CaTlNiO4 (P212121)

The starting structure is that of SrTlVO4 (P212121), with V replaced by Ni, and Sr replaced by Ca.

Method
VASP relaxed the atoms and the lattice in PBE+U, with PBE PAW potentials (O, Ca_pv, Ni_pv, Tl_d), a 520 eV cutoff, Gaussian smearing of 0.05 eV, U = 6.2 eV on Ni d and 4×4×2 k-points along the computed cell's own vectors. r2SCAN was run once at that geometry, with no U, from the same starting spins. The spins are collinear and spin–orbit coupling is left out, so no moment has an orbital part. An atom's moment is the part within a sphere round it, so the atoms' moments needn't add up to the cell's. In a test, such moments on V to Ni lay typically 0.2 to 0.4 μB from measured ordered moments. In a test, a search of spin orders like the one below ended with antiparallel spins for three in four known antiferromagnets, and with parallel ones for seven in eight ferromagnets.

Computing times, on virtual CPUs of a shared Intel Xeon server
Method | k-points | Work | Runs | Total CPU time
PBE+U (VASP) | 4×4×2 | 1 cell of 28 atoms, relaxed | 29 | 45 h
r2SCAN (VASP) | 4×4×2 | 1 cell of 28 atoms, fixed geometry | 1 | 2.6 h
A total includes any relaxation, mostly from another method's geometry, and further runs for band edges, spin states, other properties or references, whose cells and meshes can differ.

The atoms moved far, or the cell changed much in shape, as it relaxed. So its bonds may not be those of the starting structure. The PBE+U formation energy is against the pure elements, each relaxed by the same method but with no U on Ni. It includes the fitted corrections of Wang et al. (2021) that the Materials Project uses: −0.687 eV for each O and −2.541 eV for each Ni. In a test on known compounds, such values lay typically 0.05 eV per atom from measured enthalpies, and over 0.18 in one case of ten. It doesn't show whether the crystal is stable against other compounds.

Results
Property | Method and value
Net spin moment of the 28-atom cell | PBE+U gives 0.00 μB, r2SCAN gives 0.00 μB
Formation energy | PBE+U gives −1.605 eV/atom
Volume | PBE+U gives 14.47 Å³ per atom

In PBE+U the state given has antiparallel spins that cancel, and a gap at the computed k-points. Its spins started with sizes of 3 μB on Ni. The crystal was first relaxed from a start with parallel spins, and two other patterns of signs were then tried at that geometry. The lower lay 8 meV per atom of Ni below the first state, so it was relaxed in its turn and is the one given. The first had parallel spins, with a net moment of 12.00 μB for this cell. So small a difference leaves the true order open. The relaxation kept the symmetry of the atoms and their starting spins. Any distortions of under 0.02 Å were then averaged out.

Structure
The crystal is orthorhombic (P212121). Its 28-atom cell in POSCAR format:
CaTlNiO4
1.0
5.724 0 0
0 6.6529 0
0 0 10.6384
O Ca Ni Tl
16 4 4 4
Direct
0.2359 0.5988 0.2381
0.4373 0.0974 0.9934
0.7546 0.4133 0.7513
0.9373 0.4026 0.0066
0.2454 0.9133 0.7487
0.7359 0.9012 0.7619
0.2641 0.4012 0.7381
0.2546 0.0867 0.2487
0.3986 0.6823 0.9694
0.8986 0.8177 0.0306
0.7641 0.0988 0.2619
0.5627 0.5974 0.5066
0.7454 0.5867 0.2513
0.0627 0.9026 0.4934
0.1014 0.3177 0.4694
0.6014 0.1823 0.5306
0.9842 0.1552 0.6682
0.0158 0.6552 0.8318
0.5158 0.8448 0.1682
0.4842 0.3448 0.3318
0.5141 0.4012 0.6331
0.4859 0.9012 0.8669
0.0141 0.0988 0.3669
0.9859 0.5988 0.1331
0.5202 0.388 0.9187
0.0202 0.112 0.0813
0.4798 0.888 0.5813
0.9798 0.612 0.4187

Spin moments in μB, in the same order of atoms:
PBE+U: −0.22 0.13 0.17 −0.13 0.17 0.22 0.22 −0.17 0.15 −0.15 −0.22 0.13 −0.17 −0.13 −0.15 0.15 0.02 0.02 −0.02 −0.02 2.05 2.05 −2.05 −2.05 0.01 −0.01 0.01 −0.01
r2SCAN: −0.26 0.17 0.20 −0.17 0.20 0.26 0.26 −0.20 0.19 −0.19 −0.26 0.17 −0.20 −0.17 −0.19 0.19 0.02 0.02 −0.02 −0.02 1.88 1.88 −1.88 −1.88 0.00 0.00 0.00 0.00